BaMnPbBi (Imm2)

The starting structure is that of BaMnBi2 (I4/mmm), with 1/2 of the Bi replaced by Pb in one ordered arrangement.

The geometry is from PBE (420 eV cutoff) under symmetry constraints. Single-point runs followed with r2SCAN. Values from the machine-learned potential MACE-MPA-0 follow a separate relaxation.

Computing times, on virtual CPUs of a shared Intel Xeon (Granite Rapids) server
Method | k-points | One run
PBE | 9×9×9 | 99 s on 8 CPUs
r2SCAN | 9×9×9 | 5 min on 6 CPUs
MACE-MPA-0 | n/a | under 1 s on 1 CPU
One run is the wall time to compute the 8-atom cell from scratch, at fixed geometry with those k-points, plus any analysis of its bands, orbitals and charges, which differs between methods.

A machine-learned potential finds that this structure, once disturbed, distorts and gains at least 11 meV per atom. The density of states is a broadened average over interpolated bands, and can be 20% or more from the value at the Fermi level itself. The formation energy's elemental references include antiferromagnetic fcc Mn. Bulk BaMnPbBi was computed with one antiparallel order, which can lower its symmetry. At its relaxed geometry under PBE, the parallel order ends about 210 meV per magnetic atom higher, and no other order was tried.

The crystal is orthorhombic (Imm2). Its primitive cell in POSCAR format:
BaMnPbBi
1.0
-2.2727 2.3197 12.5544
2.2727 -2.3197 12.5544
2.2727 2.3197 -12.5544
Mn Ba Pb Bi
2 2 2 2
Direct
0.2508 0.7508 0.5
0.7525 0.2525 0.5
0.8754 0.8754 0
0.1237 0.1237 0
0.4869 0.9869 0.5
0.3164 0.3164 0
0.0097 0.5097 0.5
0.6848 0.6848 0

Property | Method and value
Formation energy (eV/atom) | PBE gives −0.223, MACE-MPA-0 gives −0.201
Spin moment per atom (μB) | PBE gives 0.01, r2SCAN gives 0.02
Volume per atom (Å³) | PBE gives 33.09, MACE-MPA-0 gives 33.49
Density of states at E_F (states/eV per atom) | PBE gives 0.68, r2SCAN gives 0.58

It has no band gap in PBE, and the states at the Fermi level are mainly Mn d and Pb p.

At 0 K, MACE-MPA-0 finds it unstable against strain.